Relaxed structures: SnSiGe2

One point defect at a time was put into SnSiGe2: Ge vacancy (site 2 of 4); Ge-on-Sn antisite (next to 4 Ge). The perfect cell has 32 atoms. Its lattice was held, and the atoms relaxed.

SnSiGe2 (P3m1), relaxed in PBE (VASP):
{"group": "P3m1", "cell": {"a": 4.158, "c": 13.774}, "sites": [["Ge", "1a", 0, 0, 0.6066], ["Ge", "1b", "1/3", "2/3", 0.6649], ["Ge", "1c", "2/3", "1/3", 0.1579], ["Ge", "1c", "2/3", "1/3", 0.3379], ["Si", "1a", 0, 0, 0.893], ["Si", "1b", "1/3", "2/3", 0.8437], ["Sn", "1a", 0, 0, 0.0835], ["Sn", "1a", 0, 0, 0.4124]]}

A neutral Ge vacancy (site 2 of 4) in SnSiGe2 (P3m1), 32-atom cell, relaxed in PBE (VASP):
{"group": "P3m1", "cell": {"a": 8.316, "c": 13.774}, "sites": [["Ge", "1b", "1/3", "2/3", 0.391], ["Ge", "1c", "2/3", "1/3", 0.659], ["Ge", "1c", "2/3", "1/3", 0.8415], ["Ge", "3d", 0.1648, 0.3296, 0.6618], ["Ge", "3d", 0.1659, 0.3318, 0.8416], ["Ge", "3d", 0.2989, 0.1494, 0.3811], ["Ge", "3d", 0.5025, 0.005, 0.3402], ["Si", "1a", 0, 0, 0.1666], ["Si", "1b", "1/3", "2/3", 0.1083], ["Si", "3d", 0.0018, 0.5009, 0.1609], ["Si", "3d", 0.3324, 0.1662, 0.1134], ["Sn", "1b", "1/3", "2/3", 0.5869], ["Sn", "1b", "1/3", "2/3", 0.9173], ["Sn", "3d", 0.3315, 0.1657, 0.5784], ["Sn", "3d", 0.3323, 0.1661, 0.9207]]}

A neutral Ge-on-Sn antisite (next to 4 Ge) in SnSiGe2 (P3m1), 32-atom cell, relaxed in PBE (VASP):
{"group": "P3m1", "cell": {"a": 8.316, "c": 13.774}, "sites": [["Ge", "1a", 0, 0, 0.3358], ["Ge", "1b", "1/3", "2/3", 0.4032], ["Ge", "1b", "1/3", "2/3", 0.5892], ["Ge", "1c", "2/3", "1/3", 0.6623], ["Ge", "1c", "2/3", "1/3", 0.8423], ["Ge", "3d", 0.0021, 0.501, 0.3374], ["Ge", "3d", 0.168, 0.336, 0.8393], ["Ge", "3d", 0.1733, 0.3465, 0.6576], ["Ge", "3d", 0.3339, 0.1669, 0.394], ["Si", "1a", 0, 0, 0.1568], ["Si", "1b", "1/3", "2/3", 0.1072], ["Si", "3d", 0.0012, 0.5006, 0.1576], ["Si", "3d", 0.3328, 0.1664, 0.1067], ["Sn", "1b", "1/3", "2/3", 0.917], ["Sn", "3d", 0.3318, 0.1659, 0.9149], ["Sn", "3d", 0.3337, 0.1668, 0.5879]]}
